Relaxed structures: MgZrPd2

The outermost plane of Mg on both faces of a (110) film of MgZrPd2 was replaced by Zn, Ga or Sn. The film has 16 atoms in its cell. They relaxed, at the in-plane lattice that an earlier step gave it.

A (110) film of MgZrPd2, about 9 Å thick, relaxed in PBEsol:
16
Lattice="4.5783 0 0 0 6.4748 0 0 0 19.8679" pbc="T T F"
Mg 2.289 3.237 6.384
Zr 2.289 0 6.61
Pd 0 1.585 6.676
Pd 0 4.89 6.676
Mg 0 0 8.827
Pd 2.289 1.625 8.777
Zr 0 3.237 8.774
Pd 2.289 4.85 8.777
Mg 2.289 3.237 11.041
Zr 2.289 0 11.094
Pd 0 1.613 11.091
Pd 0 4.862 11.091
Pd 2.289 1.653 13.192
Pd 2.289 4.822 13.192
Zr 0 3.237 13.258
Mg 0 0 13.484

A (110) film of MgZrPd2, about 9 Å thick, relaxed in r2SCAN:
16
Lattice="4.5783 0 0 0 6.4748 0 0 0 19.8679" pbc="T T F"
Mg 2.289 3.237 6.349
Zr 2.289 0 6.546
Pd 0 1.599 6.632
Pd 0 4.876 6.632
Mg 0 0 8.802
Pd 2.289 1.605 8.767
Zr 0 3.237 8.757
Pd 2.289 4.87 8.767
Zr 2.289 0 11.111
Pd 0 1.633 11.101
Mg 2.289 3.237 11.065
Pd 0 4.842 11.101
Pd 2.289 1.639 13.236
Pd 2.289 4.836 13.236
Zr 0 3.237 13.321
Mg 0 0 13.518

A (110) film of MgZrPd2, about 9 Å thick, with Zn for the outermost Mg, relaxed in PBEsol:
16
Lattice="4.5783 0 0 0 6.4748 0 0 0 20.1001" pbc="T T F"
Zr 2.289 0 6.721
Pd 0 1.625 6.739
Pd 0 4.85 6.739
Zn 2.289 3.237 6.789
Zr 0 3.237 8.832
Mg 0 0 8.91
Pd 2.289 1.56 8.944
Pd 2.289 4.915 8.944
Pd 0 1.678 11.156
Mg 2.289 3.237 11.19
Pd 0 4.797 11.156
Zr 2.289 0 11.268
Zn 0 0 13.311
Pd 2.289 1.612 13.361
Zr 0 3.237 13.379
Pd 2.289 4.862 13.361

A (110) film of MgZrPd2, about 9 Å thick, with Zn for the outermost Mg, relaxed in r2SCAN:
16
Lattice="4.5783 0 0 0 6.4748 0 0 0 20.1001" pbc="T T F"
Zr 2.289 0 6.674
Pd 0 1.641 6.689
Zn 2.289 3.237 6.743
Pd 0 4.833 6.689
Zr 0 3.237 8.816
Mg 0 0 8.882
Pd 2.289 1.55 8.938
Pd 2.289 4.925 8.938
Pd 0 1.688 11.163
Mg 2.289 3.237 11.218
Pd 0 4.787 11.163
Zr 2.289 0 11.284
Zn 0 0 13.357
Pd 2.289 1.596 13.412
Zr 0 3.237 13.426
Pd 2.289 4.879 13.412

A (110) film of MgZrPd2, about 9 Å thick, with Ga for the outermost Mg, relaxed in PBEsol:
16
Lattice="4.5783 0 0 0 6.4748 0 0 0 20.1001" pbc="T T F"
Zr 2.289 0 6.686
Pd 0 1.642 6.733
Pd 0 4.833 6.733
Ga 2.289 3.237 6.804
Zr 0 3.237 8.843
Mg 0 0 8.916
Pd 2.289 1.534 8.918
Pd 2.289 4.941 8.918
Pd 0 1.704 11.183
Mg 2.289 3.237 11.184
Pd 0 4.771 11.183
Zr 2.289 0 11.257
Ga 0 0 13.296
Pd 2.289 1.596 13.367
Zr 0 3.237 13.414
Pd 2.289 4.879 13.367

A (110) film of MgZrPd2, about 9 Å thick, with Ga for the outermost Mg, relaxed in r2SCAN:
16
Lattice="4.5783 0 0 0 6.4748 0 0 0 20.1001" pbc="T T F"
Zr 2.289 0 6.646
Pd 0 1.654 6.682
Pd 0 4.821 6.682
Ga 2.289 3.237 6.76
Zr 0 3.237 8.823
Mg 0 0 8.888
Pd 2.289 1.527 8.914
Pd 2.289 4.947 8.914
Pd 0 1.71 11.186
Mg 2.289 3.237 11.212
Pd 0 4.765 11.186
Zr 2.289 0 11.277
Ga 0 0 13.34
Pd 2.289 1.584 13.419
Pd 2.289 4.891 13.419
Zr 0 3.237 13.454

A (110) film of MgZrPd2, about 9 Å thick, with Sn for the outermost Mg, relaxed in PBEsol:
16
Lattice="4.5783 0 0 0 6.4748 0 0 0 20.1001" pbc="T T F"
Pd 0 1.529 6.625
Sn 2.289 3.237 6.617
Pd 0 4.945 6.625
Zr 2.289 0 6.756
Zr 0 3.237 8.774
Mg 0 0 8.914
Pd 2.289 1.543 8.998
Pd 2.289 4.931 8.998
Pd 0 1.694 11.102
Pd 0 4.781 11.102
Mg 2.289 3.237 11.186
Zr 2.289 0 11.327
Zr 0 3.237 13.344
Sn 0 0 13.483
Pd 2.289 1.708 13.475
Pd 2.289 4.767 13.475

A (110) film of MgZrPd2, about 9 Å thick, with Sn for the outermost Mg, relaxed in r2SCAN:
16
Lattice="4.5783 0 0 0 6.4748 0 0 0 20.1001" pbc="T T F"
Pd 0 1.517 6.507
Pd 0 4.958 6.507
Sn 2.289 3.237 6.569
Zr 2.289 0 6.77
Zr 0 3.237 8.695
Mg 0 0 8.876
Pd 2.289 1.546 9.046
Pd 2.289 4.928 9.046
Pd 0 1.691 11.054
Pd 0 4.784 11.054
Mg 2.289 3.237 11.224
Zr 2.289 0 11.405
Zr 0 3.237 13.33
Sn 0 0 13.531
Pd 2.289 1.721 13.593
Pd 2.289 4.754 13.593
